Crystal record: GdRu4B4 (P42/n)

The starting structure is that of EuIr4B4 (P42/n), with Eu replaced by Gd, and Ir replaced by Ru.

VASP relaxed the atoms and the lattice in PBE+U, with PBE PAW potentials (B, Ru_pv, Gd), a 520 eV cutoff, Gaussian smearing of 0.1 eV, U = 6 eV on Gd f and 4×4×7 k-points along the computed cell's own vectors. The spins are collinear and spin–orbit coupling is left out, so no moment has an orbital part. An atom's moment is the part within a sphere round it, so the atoms' moments needn't add up to the cell's. In a test, a search of spin orders like the one below ended with antiparallel spins for three in four known antiferromagnets, and with parallel ones for seven in eight ferromagnets.

Computing times, on virtual CPUs of a shared Intel Xeon server
Method | k-points | Work | Runs | Total CPU time
PBE+U (VASP) | 4×4×7 | 1 cell of 18 atoms, relaxed | 3 | 2.2 h
A total includes any relaxation, mostly from another method's geometry, and further runs for band edges, spin states, other properties or references, whose cells and meshes can differ.

The PBE+U formation energy is against the pure elements, each relaxed by the same method, and has no fitted corrections. In a test on known compounds, such values lay typically 0.05 eV per atom from measured enthalpies, and over 0.18 in one case of ten. It doesn't show whether the crystal is stable against other compounds.

The crystal is tetragonal, P42/n (No. 86, origin choice 1), with a = 7.471 Å, c = 4.032 Å. These and the sites are of the conventional cell, and the computed one has 18 atoms.

Element | Site | Position | Spin moment in PBE+U (μB)
B | 8g | 0.2086, 0.6674, 0.1115 | 0.00
Ru | 8g | 0.1438, 0.3902, 0.1121 | −0.04
Gd | 2a | 0, 0, 0 | 6.89

Net spin moment of the 18-atom cell: PBE+U gives 13.93 μB
Formation energy: PBE+U gives −0.457 eV/atom
Volume: PBE+U gives 12.50 Å³ per atom

In PBE+U the state given has parallel spins, and no gap or one of under 0.1 eV. Its spins started with sizes of 7 μB on Gd. The crystal was first relaxed from a start with parallel spins, and one other pattern of signs was then tried at that geometry. The first state is the one given. The other had antiparallel spins that cancel, and lay within 1 meV per atom of Gd of it, above or below. So small a difference leaves the true order open. The relaxation kept the symmetry of the atoms and their starting spins. Any distortions of under 0.02 Å were then averaged out.